Relaxed structures: CdHgSeTe

Shear strain was applied to CdHgSeTe between [0001] and [11-20]. The strain is the decrease of the right angle between them, in hundredths of a radian. Indices refer to the conventional cell of the ordered crystal (P3m1). Only the atoms relaxed in the strained cells.

CdHgSeTe (P3m1), +2.25% shear strain between [0001] and [11-20], relaxed in r2SCAN (VASP):
4
Lattice="0.0253 2.2542 -3.9044 0.0253 2.2542 3.9044 7.368 0.083 0" pbc="T T T"
Hg 0.116 2.276 -1.303
Te 4.646 2.286 -1.3
Se 0.946 2.264 1.3
Cd 3.603 2.294 1.303

CdHgSeTe (P3m1), +2.25% shear strain between [0001] and [11-20], relaxed in LDA (VASP):
4
Lattice="0.0249 2.2094 -3.8268 0.0249 2.2094 3.8268 7.2325 0.0814 0" pbc="T T T"
Hg 0.117 2.228 -1.276
Te 4.561 2.243 -1.275
Se 0.926 2.218 1.275
Cd 3.536 2.251 1.276

CdHgSeTe (P3m1), +2.25% shear strain between [0001] and [11-20], relaxed in PBEsol (SIESTA):
4
Lattice="0.025 2.2436 -3.886 0.025 2.2436 3.886 7.2812 0.0826 0" pbc="T T T"
Hg 0.142 2.262 -1.298
Te 4.592 2.278 -1.293
Se 0.911 2.252 1.293
Cd 3.557 2.285 1.298

CdHgSeTe (P3m1), +4.5% shear strain between [0001] and [11-20], relaxed in r2SCAN (VASP):
4
Lattice="0.0506 2.2542 -3.9044 0.0506 2.2542 3.9044 7.368 0.166 0" pbc="T T T"
Hg 0.14 2.3 -1.308
Te 4.672 2.318 -1.296
Se 0.971 2.275 1.297
Cd 3.629 2.332 1.307

CdHgSeTe (P3m1), +4.5% shear strain between [0001] and [11-20], relaxed in LDA (VASP):
4
Lattice="0.0497 2.2094 -3.8268 0.0497 2.2094 3.8268 7.2325 0.1627 0" pbc="T T T"
Hg 0.142 2.247 -1.279
Te 4.586 2.277 -1.272
Se 0.95 2.226 1.272
Cd 3.561 2.292 1.279

CdHgSeTe (P3m1), +4.5% shear strain between [0001] and [11-20], relaxed in PBEsol (SIESTA):
4
Lattice="0.05 2.2436 -3.886 0.05 2.2436 3.886 7.2812 0.1652 0" pbc="T T T"
Hg 0.167 2.285 -1.303
Te 4.618 2.309 -1.288
Se 0.936 2.264 1.288
Cd 3.582 2.323 1.303

CdHgSeTe (P3m1), +6.75% shear strain between [0001] and [11-20], relaxed in r2SCAN (VASP):
4
Lattice="0.076 2.2542 -3.9044 0.076 2.2542 3.9044 7.368 0.249 0" pbc="T T T"
Hg 0.166 2.32 -1.314
Te 4.699 2.351 -1.29
Se 0.995 2.284 1.291
Cd 3.654 2.373 1.312

CdHgSeTe (P3m1), +6.75% shear strain between [0001] and [11-20], relaxed in LDA (VASP):
4
Lattice="0.0746 2.2094 -3.8268 0.0746 2.2094 3.8268 7.2325 0.2441 0" pbc="T T T"
Hg 0.166 2.271 -1.285
Te 4.612 2.305 -1.266
Se 0.974 2.239 1.267
Cd 3.586 2.328 1.284

CdHgSeTe (P3m1), +6.75% shear strain between [0001] and [11-20], relaxed in PBEsol (SIESTA):
4
Lattice="0.0751 2.2436 -3.886 0.0751 2.2436 3.886 7.2812 0.2479 0" pbc="T T T"
Hg 0.192 2.304 -1.31
Te 4.644 2.342 -1.281
Se 0.96 2.273 1.282
Cd 3.606 2.364 1.309
